Relaxed structures: Fe2As

In Fe2As, every As atom was replaced by P or Sb. Each began in the structure of Fe2As, and the atoms and the lattice relaxed within its symmetry.

Fe2P (P4/nmm), spin-polarized, relaxed in PBE (VASP) (doubtful):
{"group": "P4/nmm", "origin": 2, "cell": {"a": 3.451, "c": 5.684}, "sites": [["Fe", "2a", 0.25, 0.75, 0], ["Fe", "2c", 0.25, 0.25, 0.6376], ["P", "2c", 0.25, 0.25, 0.2541]]}

Fe2Sb (P4/nmm), spin-polarized, relaxed in PBE (VASP):
{"group": "P4/nmm", "origin": 2, "cell": {"a": 3.988, "c": 6.041}, "sites": [["Fe", "2a", 0.25, 0.75, 0], ["Fe", "2c", 0.25, 0.25, 0.7593], ["Sb", "2c", 0.25, 0.25, 0.3031]]}

Fe2Sb (P4/nmm), held on the lattice of Fe2As, spin-polarized, relaxed in PBE (VASP):
{"group": "P4/nmm", "origin": 2, "cell": {"a": 3.67, "c": 5.785}, "sites": [["Fe", "2a", 0.25, 0.75, 0], ["Fe", "2c", 0.25, 0.25, 0.7468], ["Sb", "2c", 0.25, 0.25, 0.319]]}
